Relaxed structures: TiZr2NbSi4

In TiZr2NbSi4, every Ti atom was replaced by Hf or Ta. Each began in the structure of TiZr2NbSi4, and the atoms and the lattice relaxed within its symmetry.

HfZr2NbSi4 (Pmmm), unstable to distortion according to a learned potential, relaxed in PBE:
{"group": "Pmmm", "cell": {"a": 3.826, "b": 4.791, "c": 7.621}, "sites": [["Hf", "1d", 0.5, 0, 0.5], ["Nb", "1g", 0, 0.5, 0.5], ["Si", "2q", 0, 0, 0.2541], ["Si", "2t", 0.5, 0.5, 0.257], ["Zr", "1b", 0.5, 0, 0], ["Zr", "1e", 0, 0.5, 0]]}
